Crystal record: Ca4Ni19In5 (Pm)

The starting structure is that of Pr4Cu19In5 (Pm), with Cu replaced by Ni, and Pr replaced by Ca.

Method
VASP relaxed the atoms and the lattice in PBE, with PBE PAW potentials (Ca_pv, Ni_pv, In_d), a 520 eV cutoff, Gaussian smearing of 0.1 eV and 3×6×3 k-points along the computed cell's own vectors. The spins are collinear and spin–orbit coupling is left out, so no moment has an orbital part. An atom's moment is the part within a sphere round it, so the atoms' moments needn't add up to the cell's.

Computing times, on virtual CPUs of a shared server
Method | k-points | Work | Runs | Total CPU time
PBE (VASP) | 3×6×3 | 1 cell of 28 atoms, relaxed | 2 | 6 h
A total includes any relaxation, mostly from another method's geometry, and further runs for band edges, spin states, other properties or references, whose cells and meshes can differ.

The PBE formation energy is against the pure elements, each relaxed by the same method, and has no fitted corrections. In a test on known compounds, such values lay typically 0.05 eV per atom from measured enthalpies, and over 0.18 in one case of ten. It doesn't show whether the crystal is stable against other compounds.

Results
Net spin moment of the 28-atom cell: PBE gives 2.79 μB
Formation energy: PBE gives −0.168 eV/atom
Volume: PBE gives 14.91 Å³ per atom

In PBE the state given has parallel spins, and no gap or one of under 0.1 eV. Its spins started with sizes of 1.5 μB on Ni. The crystal was relaxed from a start with parallel spins. No other order was tried, so the true one is left open. The relaxation kept the symmetry of the atoms and their starting spins. Any distortions of under 0.02 Å were then averaged out.

Structure
The crystal is monoclinic (Pm). Its 28-atom cell in JSON:
{"lattice_angstrom": [[8.1988, 0.0, 0.0459], [0.0, 4.8901, 0.0], [-0.0206, 0.0, 10.4115]], "species": ["Ca", "Ca", "Ca", "Ca", "Ni", "Ni", "Ni", "Ni", "Ni", "Ni", "Ni", "Ni", "Ni", "Ni", "Ni", "Ni", "Ni", "Ni", "Ni", "Ni", "Ni", "Ni", "Ni", "In", "In", "In", "In", "In"], "fractional": [[0.7585, 0.0, 0.0665], [0.251, 0.0, 0.4326], [0.2471, 0.5, 0.9546], [0.7466, 0.5, 0.5599], [0.0284, 0.0, 0.8939], [0.5501, 0.0, 0.6069], [0.9544, 0.5, 0.1099], [0.4566, 0.5, 0.3876], [0.9339, 0.2501, 0.3111], [0.4352, 0.7493, 0.1894], [0.0542, 0.7448, 0.6827], [0.5743, 0.2559, 0.8129], [0.0542, 0.2552, 0.6827], [0.5743, 0.7441, 0.8129], [0.9339, 0.7499, 0.3111], [0.4352, 0.2507, 0.1894], [0.4412, 0.0, 0.9921], [0.9168, 0.0, 0.5125], [0.5809, 0.5, 0.0168], [0.0766, 0.5, 0.4812], [0.8085, 0.0, 0.7371], [0.6899, 0.5, 0.2398], [0.1891, 0.5, 0.2585], [0.6381, 0.0, 0.3634], [0.1392, 0.0, 0.135], [0.3648, 0.5, 0.623], [0.8645, 0.5, 0.8657], [0.3022, 0.0, 0.7707]]}

Spin moments in μB, in the same order of atoms:
PBE: −0.02 −0.02 −0.02 −0.01 0.02 0.01 0.13 0.13 0.25 0.23 0.12 0.10 0.12 0.10 0.25 0.23 0.12 0.16 0.16 0.18 0.17 0.33 0.33 −0.01 −0.01 0.00 0.00 0.00